RbBaSb (F-43m)

RbBaSb was derived from RbBaP (F-43m) by replacing P by Sb.

How was it computed?
Structure relaxed by r2SCAN in the program VASP. Also run on that structure: the hybrid HSE06 (VASP).

Computing times, on virtual CPUs of a shared Intel Xeon server
Method | k-points | One run
r2SCAN (VASP) | 7×7×7 | 2.3 min on 1 CPU
r2SCAN+rVV10 (VASP) | 7×7×7 | 3.9 min on 1 CPU
MGGAC (VASP) | 7×7×7 | 1.8 min on 1 CPU
SCAN0 (VASP) | 4×4×4 | 3.6 min on 2 CPUs
HSE06 (VASP) | 3×3×3 | 1.8 min on 1 CPU
RPA@r2SCAN (VASP) | n/a | 42 min on 16 CPUs
One run is the wall time to compute the 3-atom cell from scratch, at fixed geometry with those k-points, plus any analysis of its bands, orbitals and charges, which differs between methods. Semilocal runs correct the energies, forces and stresses of HSE06 (VASP) for a coarse k-mesh, and a single run's time leaves them out. The RPA's time for a cell covers about twenty starts of its program, on the primitive cell and several k-meshes, which count as one run.

Spin-orbit coupling is left out of the gap, though the crystal holds Sb. A mobility here is the drift mobility that phonons alone allow, with no impurities, defects or alloy disorder; a Hall mobility can be 0.6 to 2 times that. It is from the Boltzmann equation at the r2SCAN geometry, with bands fitted to a separate HSE06 run and spin–orbit coupling added. The phonons and couplings are PBEsol's, as the program for them takes no meta-GGA. The phonons are adjusted to match the speeds of sound and zone-centre vibrations of r2SCAN (VASP), and PBEsol's permittivity is lowered by a rule tuned to measured ones. In tests with r2SCAN the mobility was 0.7 to 1.2 times the highest measured one for the purest crystals (Si, Ge, GaAs and InP). Across 33 crystals this ratio was typically 1.3, as it was with PBEsol, and between 0.8 and 5 in four cases out of five. A change of under about 10% can be numerical. The HSE06 k-mesh is coarse, which can put its gap about 0.05 eV off.

Where are the atoms?
The crystal is cubic (F-43m). Its primitive cell in JSON:
{"lattice_angstrom": [[0.0, 4.2019, 4.2019], [4.2019, 0.0, 4.2019], [4.2019, 4.2019, 0.0]], "species": ["Sb", "Rb", "Ba"], "fractional": [[0.75, 0.75, 0.75], [0.0, 0.0, 0.0], [0.5, 0.5, 0.5]]}

What is known of its stability?
At 0 K, r2SCAN finds no imaginary vibration at the zone centre. The RPA's numerical error is about 5 meV per atom in a crystal with a clear gap and 15 in one without, or at times three times that, so it doesn't resolve smaller differences. In RPA@r2SCAN (VASP), at the r2SCAN geometry, this crystal's formation energy from the elements is −0.868 eV/atom.

What does the calculation predict?
Property | r2SCAN | HSE06
Band gap (eV) | 1.40 | 1.60
Formation energy (eV/atom) | −0.920 | n/a
Volume per atom (Å³) | 49.46 | n/a
Electron mobility at 300 K (mean over directions), in cm²/(V s) | 163 | n/a

In r2SCAN the gap is indirect; the valence edge is mainly Sb p; the conduction edge is mainly Sb s. SCAN0 typically makes a semiconductor's gap 0.7 eV too wide. The hybrid SCAN0 in the program VASP disagrees on the band gap, giving 2.32 eV. LDA in the program GPAW disagrees on the volume per atom, giving 45.38 Å³.